Relaxed structures: PtPdSi

One point defect at a time was put into PtPdSi: Pd vacancy; Si-on-Pd antisite; Pd-on-Pt antisite. The perfect cell has 24 atoms. Its lattice was held, and the atoms relaxed.

A neutral Si-on-Pd antisite in PtPdSi (I-4m2), 24-atom cell, relaxed in r2SCAN (VASP):
{"group": "I-4m2", "cell": {"a": 8.092, "c": 11.273}, "sites": [["Pd", "2c", 0, 0.5, 0.25], ["Pd", "4e", 0, 0, 0.249], ["Pd", "8g", 0.2494, 0.7506, 0], ["Pt", "2a", 0, 0, 0], ["Pt", "2b", 0, 0, 0.5], ["Pt", "4f", 0, 0.5, 0.5047], ["Pt", "8h", 0.2474, 0.2526, 0.75], ["Si", "2d", 0, 0.5, 0.75], ["Si", "8i", 0, 0.2478, 0.6247], ["Si", "8i", 0, 0.2519, 0.1255]]}

A neutral Si-on-Pd antisite in PtPdSi (I-4m2), 24-atom cell, relaxed in PBEsol (Quantum ESPRESSO):
{"group": "I-4m2", "cell": {"a": 8.048, "c": 11.217}, "sites": [["Pd", "2b", 0, 0, 0.5], ["Pd", "4f", 0, 0.5, 0.0011], ["Pd", "8h", 0.2493, 0.2507, 0.25], ["Pt", "2c", 0, 0.5, 0.25], ["Pt", "2d", 0, 0.5, 0.75], ["Pt", "4e", 0, 0, 0.2455], ["Pt", "8g", 0.2474, 0.2474, 0], ["Si", "2a", 0, 0, 0], ["Si", "8i", 0, 0.248, 0.3755], ["Si", "8i", 0, 0.2528, 0.8743]]}

A neutral Pd-on-Pt antisite in PtPdSi (I-4m2), 24-atom cell, relaxed in r2SCAN (VASP):
{"group": "I-4m2", "cell": {"a": 8.092, "c": 11.273}, "sites": [["Pd", "2a", 0, 0, 0], ["Pd", "2c", 0, 0.5, 0.25], ["Pd", "2d", 0, 0.5, 0.75], ["Pd", "4e", 0, 0, 0.249], ["Pd", "8g", 0.249, 0.249, 0], ["Pt", "2b", 0, 0, 0.5], ["Pt", "4f", 0, 0.5, 0.5003], ["Pt", "8h", 0.2496, 0.2504, 0.75], ["Si", "8i", 0, 0.2495, 0.6247], ["Si", "8i", 0, 0.2519, 0.126]]}

A neutral Pd-on-Pt antisite in PtPdSi (I-4m2), 24-atom cell, relaxed in PBEsol (Quantum ESPRESSO):
{"group": "I-4m2", "cell": {"a": 8.048, "c": 11.217}, "sites": [["Pd", "2a", 0, 0, 0], ["Pd", "2c", 0, 0.5, 0.25], ["Pd", "2d", 0, 0.5, 0.75], ["Pd", "4e", 0, 0, 0.2492], ["Pd", "8g", 0.2492, 0.2492, 0], ["Pt", "2b", 0, 0, 0.5], ["Pt", "4f", 0, 0.5, 0.5002], ["Pt", "8h", 0.2497, 0.2503, 0.75], ["Si", "8i", 0, 0.2496, 0.6247], ["Si", "8i", 0, 0.2514, 0.1257]]}
